Relaxed structures: GeSb2SeTe3

One point defect at a time was put into GeSb2SeTe3: Te-on-Sb antisite (site 2 of 2); Sb interstitial. The perfect cell has 28 atoms. Its lattice was held, and the atoms relaxed.

GeSb2SeTe3 (R3m), relaxed in PBE (VASP):
{"group": "R3m", "cell": {"a": 4.256, "c": 39.1}, "sites": [["Ge", "3a", 0, 0, 0.0037], ["Sb", "3a", 0, 0, 0.1361], ["Sb", "3a", 0, 0, 0.8573], ["Se", "3a", 0, 0, 0.7123], ["Te", "3a", 0, 0, 0.2976], ["Te", "3a", 0, 0, 0.4243], ["Te", "3a", 0, 0, 0.5686]]}

A neutral Te-on-Sb antisite (site 2 of 2) in GeSb2SeTe3 (R3m), 28-atom cell, relaxed in PBE (VASP):
{"group": "R3m", "cell": {"a": 8.512, "c": 39.1}, "sites": [["Ge", "3a", 0, 0, 0.9949], ["Ge", "9b", 0.1685, 0.3371, 0.33], ["Sb", "3a", 0, 0, 0.1433], ["Sb", "9b", 0.0014, 0.5007, 0.8637], ["Sb", "9b", 0.0039, 0.5019, 0.144], ["Se", "3a", 0, 0, 0.2858], ["Se", "9b", 0.168, 0.3361, 0.6202], ["Te", "3a", 0, 0, 0.4315], ["Te", "3a", 0, 0, 0.5743], ["Te", "3a", 0, 0, 0.7022], ["Te", "3a", 0, 0, 0.8613], ["Te", "9b", 0.1667, 0.3334, 0.7662], ["Te", "9b", 0.167, 0.3339, 0.0346], ["Te", "9b", 0.1693, 0.3387, 0.9102]]}

A neutral Sb interstitial in GeSb2SeTe3 (R3m), 28-atom cell, relaxed in PBE (VASP):
29
Lattice="-4.2558 -7.3713 0 -4.2558 7.3713 0 -4.2558 2.4571 -13.0335" pbc="T T T"
Ge -8.389 2.374 -12.968
Ge -4.383 2.374 -12.968
Ge -6.386 -0.517 -12.893
Te -6.386 3.729 -11.479
Te -8.531 0.048 -11.383
Te -8.497 7.419 -11.383
Te -10.642 3.535 -11.156
Te -8.483 -2.641 -9.159
Te -8.545 4.73 -9.159
Te -6.386 1.233 -9.133
Te -10.642 1.151 -9.036
Sb -6.386 -1.235 -7.512
Sb -6.386 6.066 -7.483
Sb -8.472 2.447 -7.269
Sb -4.301 2.447 -7.269
Sb -8.58 -0.199 -5.571
Sb -4.192 -0.199 -5.571
Sb -6.386 -3.666 -5.493
Sb -6.386 3.729 -5.362
Te -6.386 1.197 -3.999
Te -2.13 1.205 -3.944
Te -4.33 -2.426 -3.565
Te -4.187 4.946 -3.565
Se -4.647 -4.738 -1.815
Se -3.87 2.633 -1.815
Se -6.386 -1.278 -1.71
Se -2.13 -1.089 -1.455
Sb -6.386 1.933 -0.989
Ge -6.386 -3.532 -0.18
